Relaxed structures: RuIrCo

In RuIrCo, every Ir atom was replaced by Ni or Cu. Each began in the structure of RuIrCo, and the atoms and the lattice relaxed within its symmetry.

RuNiCo (P3m1), spin-polarized, relaxed in PBEsol (Quantum ESPRESSO) (doubtful):
{"group": "P3m1", "cell": {"a": 2.558, "c": 6.132}, "sites": [["Co", "1a", 0, 0, 0.6708], ["Ni", "1b", "1/3", "2/3", 0.9931], ["Ru", "1c", "2/3", "1/3", 0.3361]]}

RuCuCo (P3m1), spin-polarized, relaxed in PBEsol (Quantum ESPRESSO):
{"group": "P3m1", "cell": {"a": 2.576, "c": 12.439}, "sites": [["Co", "1a", 0, 0, 0.3323], ["Co", "1a", 0, 0, 0.8322], ["Cu", "1b", "1/3", "2/3", 0.4959], ["Cu", "1b", "1/3", "2/3", 0.9957], ["Ru", "1c", "2/3", "1/3", 0.172], ["Ru", "1c", "2/3", "1/3", 0.672]]}

RuNiCo (P3m1), held on the lattice of RuIrCo, spin-polarized, relaxed in PBEsol (Quantum ESPRESSO) (doubtful):
{"group": "P3m1", "cell": {"a": 2.642, "c": 12.663}, "sites": [["Co", "1a", 0, 0, 0.3342], ["Co", "1a", 0, 0, 0.834], ["Ni", "1b", "1/3", "2/3", 0.4977], ["Ni", "1b", "1/3", "2/3", 0.9975], ["Ru", "1c", "2/3", "1/3", 0.1683], ["Ru", "1c", "2/3", "1/3", 0.6683]]}
